Relaxed structures: Sc2GaAlO6

One point defect at a time was put into Sc2GaAlO6: O vacancy (site 2 of 2); Al vacancy; Sc vacancy (site 2 of 2). The perfect cell has 40 atoms. Its lattice was held, and the atoms relaxed.

Sc2GaAlO6 (R3), relaxed in PBEsol (Quantum ESPRESSO):
{"group": "R3", "cell": {"a": 5.1, "c": 13.722}, "sites": [["Al", "3a", 0, 0, 0.1516], ["Ga", "3a", 0, 0, 0.852], ["O", "9b", 0.0119, 0.6382, 0.419], ["O", "9b", 0.0425, 0.3661, 0.9117], ["Sc", "3a", 0, 0, 0.3623], ["Sc", "3a", 0, 0, 0.6419]]}

A neutral O vacancy (site 2 of 2) in Sc2GaAlO6 (R3), 40-atom cell, relaxed in PBEsol (Quantum ESPRESSO):
39
Lattice="-5.0996 -2.9442 4.5739 -5.0996 2.9442 -4.5739 0 -5.8885 -4.5739" pbc="T T T"
Ga -5.121 -2.95 -7.139
O -4.423 -4.359 -5.74
O -6.666 -2.853 -5.741
O -4.264 -1.639 -5.716
Sc -7.7 -4.457 -4.999
Sc -2.529 -4.425 -4.963
Sc -5.134 0.049 -4.959
Sc -5.086 -2.901 -4.269
O -3.318 -5.693 -3.361
O -8.269 -3.161 -3.363
O -3.29 -3.088 -3.356
O -3.587 -0.057 -3.353
O -5.816 1.318 -3.358
O -8.384 -5.718 -3.308
O -1.03 -4.445 -3.347
O -5.886 -1.295 -3.348
Ga -5.288 -5.574 -2.955
Ga -7.645 -1.496 -2.539
Ga -2.519 -1.488 -2.538
Al -2.561 -4.435 -2.071
Al -5.084 -0.012 -2.068
Al -7.74 -4.435 -1.981
O -6.951 -2.929 -1.189
O -1.885 -2.899 -1.17
O -9.186 -1.368 -1.175
O -4.108 -1.341 -1.155
O -6.732 -0.202 -1.151
O -1.645 -0.193 -1.172
O -4.419 -7.393 -1.081
O -6.711 -5.729 -1.135
O -4.179 -4.577 -1.142
Sc -5.081 -2.956 -0.379
Sc -5.082 -5.894 0.22
Sc -7.628 -1.504 0.359
Sc -2.579 -1.461 0.354
O -5.863 -4.237 1.215
O -3.57 -2.993 1.237
O -5.796 -1.604 1.218
Al -5.087 -2.916 2.498

A neutral Al vacancy in Sc2GaAlO6 (R3), 40-atom cell, spin-polarized, relaxed in PBEsol (Quantum ESPRESSO):
{"group": "R3", "cell": {"a": 10.199, "c": 13.722}, "sites": [["Al", "9b", 0, 0.4994, 0.849], ["Ga", "3a", 0, 0, 0.1493], ["Ga", "9b", 0.1654, 0.8308, 0.4808], ["O", "9b", 0.0037, 0.1856, 0.5838], ["O", "9b", 0.0058, 0.6845, 0.578], ["O", "9b", 0.0156, 0.1601, 0.2479], ["O", "9b", 0.0231, 0.8417, 0.0862], ["O", "9b", 0.0251, 0.3411, 0.09], ["O", "9b", 0.1552, 0.4638, 0.5809], ["O", "9b", 0.1641, 0.6843, 0.0897], ["O", "9b", 0.1675, 0.1538, 0.7432], ["Sc", "3a", 0, 0, 0.36], ["Sc", "3a", 0, 0, 0.6544], ["Sc", "9b", 0.1648, 0.3353, 0.6947], ["Sc", "9b", 0.1663, 0.8296, 0.9719]]}

A neutral Sc vacancy (site 2 of 2) in Sc2GaAlO6 (R3), 40-atom cell, spin-polarized, relaxed in PBEsol (Quantum ESPRESSO):
{"group": "R3", "cell": {"a": 10.199, "c": 13.722}, "sites": [["Al", "3a", 0, 0, 0.843], ["Al", "9b", 0.0063, 0.504, 0.8464], ["Ga", "3a", 0, 0, 0.142], ["Ga", "9b", 0.0089, 0.5037, 0.1461], ["O", "9b", 0.0004, 0.6867, 0.5832], ["O", "9b", 0.0065, 0.207, 0.5769], ["O", "9b", 0.0106, 0.1575, 0.2457], ["O", "9b", 0.0167, 0.8332, 0.0876], ["O", "9b", 0.0182, 0.3347, 0.0851], ["O", "9b", 0.1589, 0.1466, 0.7657], ["O", "9b", 0.1658, 0.6872, 0.0885], ["O", "9b", 0.1688, 0.023, 0.9213], ["Sc", "3a", 0, 0, 0.355], ["Sc", "9b", 0.0043, 0.501, 0.6378], ["Sc", "9b", 0.0211, 0.5137, 0.3565]]}
